Relaxed structures: Pb2Sn2S3Se

In Pb2Sn2S3Se, every Pb atom was replaced by Mg, Zn, Ge or Cd. Each began in the structure of Pb2Sn2S3Se, and the atoms and the lattice relaxed within its symmetry.

Cd2Sn2S3Se (Pm), held on the lattice of Pb2Sn2S3Se, relaxed in PBEsol (GPAW):
{"group": "Pm", "cell": {"a": 7.18, "b": 4.144, "c": 7.191, "beta": 109.5}, "sites": [["Cd", "1a", 0.4917, 0, 0.456], ["Cd", "1b", 0.9789, 0.5, 0.454], ["S", "1a", 0.2522, 0, 0.7729], ["S", "1a", 0.7657, 0, 0.2929], ["S", "1b", 0.2676, 0.5, 0.3085], ["Se", "1b", 0.7543, 0.5, 0.7475], ["Sn", "1a", 0.0034, 0, 0.9887], ["Sn", "1b", 0.4862, 0.5, 0.9795]]}
